CrSeBr (P3m1)

The starting structure is a calculated one from the Alexandria database (agm003161056).

Method
VASP relaxed the cell in rVV10, with PBE PAW potentials (Cr_pv, Se, Br), a 500 eV cutoff, Gaussian smearing of 0.02 eV. That geometry also served for the hybrid HSE06 (our DFT code) and rMS-RPBEl (VASP).

Computing times, on virtual CPUs of a shared AMD EPYC server
Method | k-points | One run
rVV10 (VASP) | 10×10×5 | not given
rMS-RPBEl (VASP) | 10×10×5 | not given
r2SCAN+rVV10 (our DFT code) | 10×10×5 | 26 s on 1 CPU
HSE06 (our DFT code) | 6×6×3 | 66 s on 1 CPU
HSEsol (our DFT code) | 6×6×3 | 44 s on 1 CPU
One run is the wall time to compute the 3-atom cell from scratch, at fixed geometry with those k-points, plus any analysis of its bands, orbitals and charges, which differs between methods.

The formation energy's elemental references include the Br2 molecule. rMS-RPBEl is a regularised meta-GGA “made simple”, meant for molecules on metals. rMS-RPBEl typically makes a semiconductor's gap 0.8 eV too narrow. Bulk CrSeBr was computed with parallel spins. At its relaxed geometry under rVV10, the lower of two antiparallel starts ends within 15 meV per magnetic atom, so the true order is left open. The geometry comes from the rVV10 functional, which tends to make lattice constants too large, by up to about 3%.

Properties
Property | rVV10 | HSE06 | rMS-RPBEl
Band gap (eV) | 0.95 | 1.77 | 1.25
Formation energy (eV/atom) | −0.747 | n/a | n/a
Spin moment per atom (μB) | 1.00 | 1.00 | 1.00
Volume per atom (Å³) | 23.57 | n/a | n/a

In rVV10 the valence edge is mainly Se p and Cr d; the conduction edge is mainly Cr d. LDA in our DFT code disagrees on the volume per atom, giving 21.21 Å³.

Stability
At 0 K, rVV10 finds no imaginary vibration at the zone centre.

Structure
The crystal is trigonal, P3m1 (No. 156), with a = 3.655 Å, c = 6.110 Å. Its sites are Cr 1a (0, 0, 0.001); Se 1b (1/3, 2/3, 0.222); Br 1c (2/3, 1/3, 0.737).